Relaxed structures: HfTiN2

In HfTiN2, one Ti atom in 9 was replaced by Sn or W. All runs used one cell of 36 atoms, in which the atoms and the lattice relaxed.

Sn substituting for Ti in HfTiN2 (P-6m2), 1 in 9, relaxed in PBEsol:
{"group": "R3m", "cell": {"a": 9.13, "c": 15.831}, "sites": [["Hf", "9b", 0.2202, 0.1101, 0.3899], ["Hf", "9b", 0.2217, 0.4435, 0.3867], ["Hf", "9b", 0.222, 0.111, 0.0567], ["N", "9b", 0.1067, 0.5534, 0.6378], ["N", "9b", 0.1082, 0.5541, 0.4734], ["N", "9b", 0.1103, 0.5552, 0.8091], ["N", "9b", 0.1105, 0.5553, 0.1422], ["N", "9b", 0.1107, 0.5553, 0.302], ["N", "9b", 0.111, 0.222, 0.3022], ["Sn", "3a", 0, 0, 0.8889], ["Ti", "3a", 0, 0, 0.2223], ["Ti", "3a", 0, 0, 0.5555], ["Ti", "18c", 0.0037, 0.334, 0.2222]]}

W substituting for Ti in HfTiN2 (P-6m2), 1 in 9, relaxed in PBEsol:
{"group": "R3m", "cell": {"a": 9.066, "c": 15.783}, "sites": [["Hf", "9b", 0.2217, 0.4434, 0.3866], ["Hf", "9b", 0.2219, 0.4437, 0.7244], ["Hf", "9b", 0.2221, 0.4443, 0.0556], ["N", "9b", 0.1095, 0.219, 0.969], ["N", "9b", 0.1095, 0.2191, 0.8092], ["N", "9b", 0.1099, 0.555, 0.8095], ["N", "9b", 0.1101, 0.5551, 0.3017], ["N", "9b", 0.111, 0.5555, 0.1419], ["N", "9b", 0.1111, 0.5555, 0.9686], ["Ti", "3a", 0, 0, 0.2228], ["Ti", "3a", 0, 0, 0.5551], ["Ti", "18c", 0.002, 0.3334, 0.5556], ["W", "3a", 0, 0, 0.8889]]}
